Relaxed structures: Ga3AlP4

One point defect at a time was put into Ga3AlP4: Ga-on-Al antisite; P vacancy (site 2 of 4). The perfect cell has 32 atoms. Its lattice was held, and the atoms relaxed.

A neutral Ga-on-Al antisite in Ga3AlP4 (P3m1), 32-atom cell, relaxed in PBE (VASP):
{"group": "P3m1", "cell": {"a": 7.764, "c": 12.78}, "sites": [["Al", "3d", 0.5001, 0.0003, 0.9995], ["Ga", "1a", 0, 0, 0], ["Ga", "1a", 0, 0, 0.5], ["Ga", "1c", "2/3", "1/3", 0.2501], ["Ga", "1c", "2/3", "1/3", 0.75], ["Ga", "3d", 0, 0.5, 0.5], ["Ga", "3d", 0.1666, 0.3332, 0.7502], ["Ga", "3d", 0.1668, 0.3336, 0.25], ["P", "1a", 0, 0, 0.1872], ["P", "1a", 0, 0, 0.6872], ["P", "1c", "2/3", "1/3", 0.4371], ["P", "1c", "2/3", "1/3", 0.9374], ["P", "3d", 0.0001, 0.5, 0.6871], ["P", "3d", 0.1667, 0.3333, 0.4371], ["P", "3d", 0.167, 0.3339, 0.9373], ["P", "3d", 0.5001, 0.0001, 0.1865]]}

A neutral P vacancy (site 2 of 4) in Ga3AlP4 (P3m1), 32-atom cell, spin-polarized, relaxed in PBE (VASP):
{"group": "P3m1", "cell": {"a": 7.764, "c": 12.78}, "sites": [["Al", "1b", "1/3", "2/3", 0.9983], ["Al", "3d", 0.3315, 0.1658, 0.0018], ["Ga", "1a", 0, 0, 0.2699], ["Ga", "1a", 0, 0, 0.7497], ["Ga", "1b", "1/3", "2/3", 0.5008], ["Ga", "3d", 0.3308, 0.1654, 0.4953], ["Ga", "3d", 0.5002, 0.0004, 0.2482], ["Ga", "3d", 0.5007, 0.0014, 0.7493], ["P", "1a", 0, 0, 0.937], ["P", "1b", "1/3", "2/3", 0.1851], ["P", "1b", "1/3", "2/3", 0.688], ["P", "3d", 0.0022, 0.5011, 0.4351], ["P", "3d", 0.3281, 0.1641, 0.1903], ["P", "3d", 0.3323, 0.1662, 0.6839], ["P", "3d", 0.5008, 0.0016, 0.9382]]}
